Relaxed structures: MgCd4O5

A uniaxial stress strained MgCd4O5 along [100]. Positive strain is tensile. Indices refer to the conventional cell of the ordered crystal (I4/m). On the cubic axes of the simpler crystal in which Mg and Cd aren't told apart, [100] is of the type <310>. The atoms and the rest of the lattice relaxed, so that the only stress is the imposed one.

MgCd4O5 (I4/m), relaxed in HSE06 (VASP):
{"group": "I4/m", "cell": {"a": 7.335, "c": 4.635}, "sites": [["Cd", "8h", 0.0982, 0.702, 0.5], ["Mg", "2a", 0, 0, 0], ["O", "2b", 0, 0, 0.5], ["O", "8h", 0.0871, 0.7194, 0]]}

MgCd4O5 (I4/m), -2% uniaxial strain along [100], relaxed in HSE06 (VASP):
{"group": "C2/m", "cell": {"a": 10.295, "b": 4.668, "c": 7.188, "beta": 134.16}, "sites": [["Cd", "4i", 0.0983, 0.5, 0.7998], ["Cd", "4i", 0.2017, 0, 0.6045], ["Mg", "2a", 0, 0, 0], ["O", "2b", 0, 0.5, 0], ["O", "4i", 0.0875, 0, 0.8054], ["O", "4i", 0.2208, 0.5, 0.633]]}

MgCd4O5 (I4/m), -2% uniaxial strain along [100], relaxed in PBEsol (VASP):
{"group": "C2/m", "cell": {"a": 10.284, "b": 4.656, "c": 7.171, "beta": 134.2}, "sites": [["Cd", "4i", 0.0971, 0.5, 0.7978], ["Cd", "4i", 0.2012, 0, 0.6051], ["Mg", "2a", 0, 0, 0], ["O", "2b", 0, 0.5, 0], ["O", "4i", 0.0881, 0, 0.8061], ["O", "4i", 0.221, 0.5, 0.6324]]}

MgCd4O5 (I4/m), -2% uniaxial strain along [100], relaxed in r2SCAN (VASP):
{"group": "C2/m", "cell": {"a": 10.306, "b": 4.67, "c": 7.189, "beta": 134.2}, "sites": [["Cd", "4i", 0.0975, 0.5, 0.7986], ["Cd", "4i", 0.2014, 0, 0.605], ["Mg", "2a", 0, 0, 0], ["O", "2b", 0, 0.5, 0], ["O", "4i", 0.0876, 0, 0.8065], ["O", "4i", 0.2217, 0.5, 0.6337]]}

MgCd4O5 (I4/m), -1% uniaxial strain along [100], relaxed in HSE06 (VASP):
{"group": "C2/m", "cell": {"a": 10.332, "b": 4.652, "c": 7.261, "beta": 134.58}, "sites": [["Cd", "4i", 0.0982, 0.5, 0.8], ["Cd", "4i", 0.2018, 0, 0.6041], ["Mg", "2a", 0, 0, 0], ["O", "2b", 0, 0.5, 0], ["O", "4i", 0.0873, 0, 0.806], ["O", "4i", 0.2201, 0.5, 0.6326]]}

MgCd4O5 (I4/m), -1% uniaxial strain along [100], relaxed in PBEsol (VASP):
{"group": "C2/m", "cell": {"a": 10.315, "b": 4.64, "c": 7.244, "beta": 134.6}, "sites": [["Cd", "4i", 0.097, 0.5, 0.7981], ["Cd", "4i", 0.2012, 0, 0.6047], ["Mg", "2a", 0, 0, 0], ["O", "2b", 0, 0.5, 0], ["O", "4i", 0.088, 0, 0.8068], ["O", "4i", 0.2203, 0.5, 0.632]]}

MgCd4O5 (I4/m), -1% uniaxial strain along [100], relaxed in r2SCAN (VASP):
{"group": "C2/m", "cell": {"a": 10.338, "b": 4.655, "c": 7.262, "beta": 134.6}, "sites": [["Cd", "4i", 0.0975, 0.5, 0.7988], ["Cd", "4i", 0.2015, 0, 0.6046], ["Mg", "2a", 0, 0, 0], ["O", "2b", 0, 0.5, 0], ["O", "4i", 0.0875, 0, 0.8071], ["O", "4i", 0.221, 0.5, 0.6333]]}

MgCd4O5 (I4/m), +1% uniaxial strain along [100], relaxed in HSE06 (VASP):
{"group": "C2/m", "cell": {"a": 10.4, "b": 4.62, "c": 7.312, "beta": 134.58}, "sites": [["Cd", "4i", 0.0988, 0.5, 0.8009], ["Cd", "4i", 0.2022, 0, 0.6039], ["Mg", "2a", 0, 0, 0], ["O", "2b", 0, 0.5, 0], ["O", "4i", 0.0867, 0, 0.8055], ["O", "4i", 0.2204, 0.5, 0.6335]]}

MgCd4O5 (I4/m), +1% uniaxial strain along [100], relaxed in PBEsol (VASP):
{"group": "C2/m", "cell": {"a": 10.38, "b": 4.611, "c": 7.292, "beta": 134.6}, "sites": [["Cd", "4i", 0.0975, 0.5, 0.7989], ["Cd", "4i", 0.2015, 0, 0.6045], ["Mg", "2a", 0, 0, 0], ["O", "2b", 0, 0.5, 0], ["O", "4i", 0.0874, 0, 0.8062], ["O", "4i", 0.2204, 0.5, 0.6329]]}

MgCd4O5 (I4/m), +1% uniaxial strain along [100], relaxed in r2SCAN (VASP):
{"group": "C2/m", "cell": {"a": 10.404, "b": 4.625, "c": 7.311, "beta": 134.59}, "sites": [["Cd", "4i", 0.098, 0.5, 0.7997], ["Cd", "4i", 0.2018, 0, 0.6044], ["Mg", "2a", 0, 0, 0], ["O", "2b", 0, 0.5, 0], ["O", "4i", 0.0869, 0, 0.8066], ["O", "4i", 0.2213, 0.5, 0.6342]]}

MgCd4O5 (I4/m), +2% uniaxial strain along [100], relaxed in HSE06 (VASP):
{"group": "C2/m", "cell": {"a": 10.427, "b": 4.605, "c": 7.291, "beta": 134.15}, "sites": [["Cd", "4i", 0.0994, 0.5, 0.8018], ["Cd", "4i", 0.2023, 0, 0.604], ["Mg", "2a", 0, 0, 0], ["O", "2b", 0, 0.5, 0], ["O", "4i", 0.0863, 0, 0.8043], ["O", "4i", 0.2214, 0.5, 0.635]]}

MgCd4O5 (I4/m), +2% uniaxial strain along [100], relaxed in PBEsol (VASP):
{"group": "C2/m", "cell": {"a": 10.411, "b": 4.596, "c": 7.269, "beta": 134.2}, "sites": [["Cd", "4i", 0.0981, 0.5, 0.7996], ["Cd", "4i", 0.2018, 0, 0.6047], ["Mg", "2a", 0, 0, 0], ["O", "2b", 0, 0.5, 0], ["O", "4i", 0.0869, 0, 0.805], ["O", "4i", 0.2215, 0.5, 0.6343]]}

MgCd4O5 (I4/m), +2% uniaxial strain along [100], relaxed in r2SCAN (VASP):
{"group": "C2/m", "cell": {"a": 10.435, "b": 4.61, "c": 7.289, "beta": 134.19}, "sites": [["Cd", "4i", 0.0986, 0.5, 0.8004], ["Cd", "4i", 0.202, 0, 0.6046], ["Mg", "2a", 0, 0, 0], ["O", "2b", 0, 0.5, 0], ["O", "4i", 0.0864, 0, 0.8054], ["O", "4i", 0.2223, 0.5, 0.6355]]}

MgCd4O5 (I4/m), +2% uniaxial strain along [100], other dimensions held, relaxed in HSE06 (VASP):
{"group": "C2/m", "cell": {"a": 10.477, "b": 4.636, "c": 7.335, "beta": 134.43}, "sites": [["Cd", "4i", 0.0995, 0.5, 0.8018], ["Cd", "4i", 0.2023, 0, 0.6037], ["Mg", "2a", 0, 0, 0], ["O", "2b", 0, 0.5, 0], ["O", "4i", 0.0863, 0, 0.8046], ["O", "4i", 0.2207, 0.5, 0.6343]]}

MgCd4O5 (I4/m), +2% uniaxial strain along [100], other dimensions held, relaxed in PBEsol (VASP):
{"group": "C2/m", "cell": {"a": 10.452, "b": 4.625, "c": 7.317, "beta": 134.43}, "sites": [["Cd", "4i", 0.0982, 0.5, 0.7997], ["Cd", "4i", 0.2018, 0, 0.6044], ["Mg", "2a", 0, 0, 0], ["O", "2b", 0, 0.5, 0], ["O", "4i", 0.0868, 0, 0.8051], ["O", "4i", 0.2208, 0.5, 0.6337]]}

MgCd4O5 (I4/m), +2% uniaxial strain along [100], other dimensions held, relaxed in r2SCAN (VASP):
{"group": "C2/m", "cell": {"a": 10.478, "b": 4.64, "c": 7.335, "beta": 134.43}, "sites": [["Cd", "4i", 0.0987, 0.5, 0.8006], ["Cd", "4i", 0.2021, 0, 0.6042], ["Mg", "2a", 0, 0, 0], ["O", "2b", 0, 0.5, 0], ["O", "4i", 0.0864, 0, 0.8056], ["O", "4i", 0.2216, 0.5, 0.6349]]}
